Relaxed structures: BaSr4O5

In BaSr4O5, every Ba atom was replaced by Ca, Cd, Pb or Ra. Each began in the structure of BaSr4O5, and the atoms and the lattice relaxed within its symmetry.

BaSr4O5 (C2/m), relaxed in r2SCAN (VASP):
{"group": "C2/m", "cell": {"a": 12.312, "b": 3.703, "c": 9.106, "beta": 119.56}, "sites": [["Ba", "2a", 0, 0, 0], ["O", "2c", 0, 0, 0.5], ["O", "4i", 0.1056, 0.5, 0.8924], ["O", "4i", 0.2036, 0, 0.3086], ["Sr", "4i", 0.1009, 0.5, 0.4045], ["Sr", "4i", 0.1984, 0, 0.7965]]}

BaSr4O5 (C2/m), relaxed in PBEsol (VASP):
{"group": "C2/m", "cell": {"a": 12.221, "b": 3.675, "c": 9.038, "beta": 119.55}, "sites": [["Ba", "2a", 0, 0, 0], ["O", "2c", 0, 0, 0.5], ["O", "4i", 0.1054, 0.5, 0.8928], ["O", "4i", 0.2034, 0, 0.3083], ["Sr", "4i", 0.1009, 0.5, 0.4044], ["Sr", "4i", 0.1983, 0, 0.7965]]}

CaSr4O5 (C2/m), relaxed in PBEsol (VASP):
{"group": "C2/m", "cell": {"a": 11.885, "b": 3.58, "c": 8.783, "beta": 119.52}, "sites": [["Ca", "2a", 0, 0, 0], ["O", "2c", 0, 0, 0.5], ["O", "4i", 0.095, 0.5, 0.9056], ["O", "4i", 0.1958, 0, 0.2912], ["Sr", "4i", 0.099, 0.5, 0.3953], ["Sr", "4i", 0.2015, 0, 0.8029]]}

CdSr4O5 (C2/m), relaxed in PBEsol (VASP):
{"group": "C2/m", "cell": {"a": 11.784, "b": 3.577, "c": 8.715, "beta": 119.01}, "sites": [["Cd", "2a", 0, 0, 0], ["O", "2c", 0, 0, 0.5], ["O", "4i", 0.0957, 0.5, 0.9062], ["O", "4i", 0.2009, 0, 0.297], ["Sr", "4i", 0.0977, 0.5, 0.3911], ["Sr", "4i", 0.2026, 0, 0.8033]]}

PbSr4O5 (C2/m), relaxed in PBEsol (VASP):
{"group": "C2/m", "cell": {"a": 12.069, "b": 3.637, "c": 8.909, "beta": 119.64}, "sites": [["O", "2c", 0, 0, 0.5], ["O", "4i", 0.1049, 0.5, 0.8958], ["O", "4i", 0.2023, 0, 0.3056], ["Pb", "2a", 0, 0, 0], ["Sr", "4i", 0.0975, 0.5, 0.3967], ["Sr", "4i", 0.2027, 0, 0.7999]]}

RaSr4O5 (C2/m), relaxed in PBEsol (VASP):
{"group": "C2/m", "cell": {"a": 12.317, "b": 3.697, "c": 9.129, "beta": 119.57}, "sites": [["O", "2c", 0, 0, 0.5], ["O", "4i", 0.1079, 0.5, 0.8881], ["O", "4i", 0.2051, 0, 0.3125], ["Ra", "2a", 0, 0, 0], ["Sr", "4i", 0.1015, 0.5, 0.4071], ["Sr", "4i", 0.1971, 0, 0.7944]]}

PbSr4O5 (C2/m), held on the lattice of BaSr4O5, relaxed in r2SCAN (VASP):
{"group": "C2/m", "cell": {"a": 12.313, "b": 3.703, "c": 9.106, "beta": 119.56}, "sites": [["O", "2c", 0, 0, 0.5], ["O", "4i", 0.1045, 0.5, 0.896], ["O", "4i", 0.2019, 0, 0.3045], ["Pb", "2a", 0, 0, 0], ["Sr", "4i", 0.0976, 0.5, 0.3968], ["Sr", "4i", 0.2028, 0, 0.8002]]}

PbSr4O5 (C2/m), held on the lattice of BaSr4O5, relaxed in PBEsol (VASP):
{"group": "C2/m", "cell": {"a": 12.221, "b": 3.675, "c": 9.037, "beta": 119.55}, "sites": [["O", "2c", 0, 0, 0.5], ["O", "4i", 0.1049, 0.5, 0.8959], ["O", "4i", 0.202, 0, 0.3051], ["Pb", "2a", 0, 0, 0], ["Sr", "4i", 0.0975, 0.5, 0.3965], ["Sr", "4i", 0.2029, 0, 0.8002]]}
